Crystal record: HgMg3S3Te (Cm)

This crystal was modelled from HgZn3S3Te (Cm; itself made from ZnS by substitution) by replacing Zn by Mg.

Structure relaxed by PBEsol in the program GPAW. Also run on that structure: the hybrid HSEsol (our DFT code). Relaxed separately: the machine-learned potential SevenNet-l3i5.

Computing times, on virtual CPUs of a shared Intel Xeon (Granite Rapids) server
Method | k-points | One run
PBEsol (GPAW) | 7×7×4 | 3.6 min on 8 CPUs
HSEsol (our DFT code) | 4×4×2 | not given
SevenNet-l3i5 | n/a | under 1 s on 1 CPU
One run is the wall time to compute the 8-atom cell from scratch, at fixed geometry with those k-points, plus any analysis of its bands, orbitals and charges, which differs between methods.

Spin-orbit coupling is left out of the properties listed below, though the crystal holds Hg and Te. The formation energy's elemental references include the S8 molecule.

data_HgMg3S3Te
_symmetry_space_group_name_H-M 'Cm'
_symmetry_Int_Tables_number 8
_cell_length_a 15.28
_cell_length_b 4.21
_cell_length_c 7.14
_cell_angle_alpha 90
_cell_angle_beta 117.72
_cell_angle_gamma 90
loop_
_atom_site_label
_atom_site_fract_x
_atom_site_fract_y
_atom_site_fract_z
S1 0.0444 0 0.7146
S2 0.3112 0 0.6359
S3 0.5696 0 0.2329
Mg1 0.0244 0 0.3498
Mg2 0.4964 0 0.8348
Mg3 0.7512 0 0.4412
Te1 0.821 0 0.1523
Hg1 0.2318 0 0.8885

Hg has 2 S at 2.54 to 2.60 and 2 Te at 2.73 Å.

Method | Band gap (eV) | Formation energy (eV/atom) | Volume per atom (Å³) | Bulk modulus (GPa)
PBEsol | 0.96 | −0.996 | 25.41 | n/a
HSEsol | 1.72 | n/a | n/a | n/a
SevenNet-l3i5 | n/a | −0.966 | 26.48 | 46

In PBEsol the gap is nearly direct; the valence edge is mainly Te p.

At 0 K, SevenNet-l3i5 finds no imaginary vibration in a supercell of 64 atoms.